Relaxed structures: InN

In InN, a fraction x of the In atoms was replaced by Sc. Every composition used one cell of 8 atoms with 4 of these sites, and the atoms and the lattice relaxed.

InN (Fm-3m), relaxed in MS2 (VASP):
{"group": "Fm-3m", "cell": {"a": 4.652}, "sites": [["In", "4b", 0, 0, 0.5], ["N", "4a", 0, 0, 0]]}

Sc3InN4 (Pm-3m), relaxed in MS2 (VASP):
{"group": "Pm-3m", "cell": {"a": 4.548}, "sites": [["In", "1a", 0, 0, 0], ["N", "1b", 0.5, 0.5, 0.5], ["N", "3d", 0, 0, 0.5], ["Sc", "3c", 0, 0.5, 0.5]]}

ScN (Fm-3m), relaxed in MS2 (VASP):
{"group": "Fm-3m", "cell": {"a": 4.507}, "sites": [["N", "4a", 0, 0, 0], ["Sc", "4b", 0, 0, 0.5]]}
